Magnetic moments of NiZn3Ge2O8 (Pmc21)

The starting structure is that of Mg3FeSi2O8 (Pmc21), with Fe replaced by Ni, Mg replaced by Zn, and Si replaced by Ge.

VASP relaxed the atoms and the lattice in PBE+U, with PBE PAW potentials (O, Ni_pv, Zn, Ge_d), a 520 eV cutoff, Gaussian smearing of 0.05 eV, U = 6.2 eV on Ni d and 4×5×2 k-points along the computed cell's own vectors. r2SCAN was run once at that geometry, with no U, from the same starting spins. The spins are collinear and spin–orbit coupling is left out, so no moment has an orbital part. An atom's moment is the part within a sphere round it, so the atoms' moments needn't add up to the cell's. In a test, such moments on V to Ni lay typically 0.2 to 0.4 μB from measured ordered moments. In a test, a search of spin orders like the one below ended with antiparallel spins for three in four known antiferromagnets, and with parallel ones for seven in eight ferromagnets.

Computing times, on virtual CPUs of a shared server
Method | k-points | Work | Runs | Total CPU time
PBE+U (VASP) | 4×5×2 | 1 cell of 28 atoms, relaxed | 3 | 2.8 h
r2SCAN (VASP) | 4×5×2 | 1 cell of 28 atoms, fixed geometry | 1 | 93 min
A total includes any relaxation, mostly from another method's geometry, and further runs for band edges, spin states, other properties or references, whose cells and meshes can differ.

The PBE+U formation energy is against the pure elements, each relaxed by the same method but with no U on Ni. It includes the fitted corrections of Wang et al. (2021) that the Materials Project uses: −0.687 eV for each O and −2.541 eV for each Ni. In a test on known compounds, such values lay typically 0.05 eV per atom from measured enthalpies, and over 0.18 in one case of ten. It doesn't show whether the crystal is stable against other compounds.

The crystal is orthorhombic (Pmc21). Its 28-atom cell in fractional coordinates:
a, b, c = 6.131, 5.001, 10.471 Å; α, β, γ = 90°, 90°, 90°
O 0.726 0.5146 0.3324
O 0.274 0.4854 0.8324
O 0.2317 0.9777 0.6643
O 0.7683 0.0223 0.1643
O 0.7683 0.9777 0.6643
O 0.2317 0.0223 0.1643
O 0.274 0.5146 0.3324
O 0.726 0.4854 0.8324
O 0.5 0.0393 0.4033
O 0.5 0.9607 0.9033
O 0 0.4594 0.5937
O 0 0.5406 0.0937
O 0.5 0.4716 0.0591
O 0.5 0.5284 0.5591
O 0 0.0284 0.9409
O 0 0.9716 0.4409
Ni 0.5 0.2466 0.2259
Ni 0.5 0.7534 0.7259
Zn 0 0.2646 0.7794
Zn 0 0.7354 0.2794
Zn 0.7483 0.2477 0.5019
Zn 0.2517 0.7523 0.0019
Zn 0.2517 0.2477 0.5019
Zn 0.7483 0.7523 0.0019
Ge 0.5 0.6868 0.4034
Ge 0.5 0.3132 0.9034
Ge 0 0.8125 0.597
Ge 0 0.1875 0.097

Spin moments in μB, in the same order of atoms:
PBE+U: 0.02 0.02 0.03 0.03 0.03 0.03 0.02 0.02 0.02 0.02 0.00 0.00 0.02 0.02 0.00 0.00 1.80 1.80 0.00 0.00 0.00 0.00 0.00 0.00 0.00 0.00 0.00 0.00
r2SCAN: 0.04 0.04 0.04 0.04 0.04 0.04 0.04 0.04 0.03 0.03 0.00 0.00 0.04 0.04 0.01 0.01 1.70 1.70 0.00 0.00 0.00 0.00 0.00 0.00 0.00 0.00 0.00 0.00

Net spin moment of the 28-atom cell: PBE+U gives 4.00 μB, r2SCAN gives 4.00 μB
Formation energy: PBE+U gives −1.824 eV/atom
Volume: PBE+U gives 11.47 Å³ per atom

In PBE+U the state given has parallel spins, and a gap at the computed k-points. Its spins started with sizes of 3 μB on Ni. The crystal was first relaxed from a start with parallel spins, and one other pattern of signs was then tried at that geometry. The first state is the one given. The other had antiparallel spins that cancel, and lay within 1 meV per atom of Ni of it, above or below. So small a difference leaves the true order open. The relaxation kept the symmetry of the atoms and their starting spins. Any distortions of under 0.02 Å were then averaged out.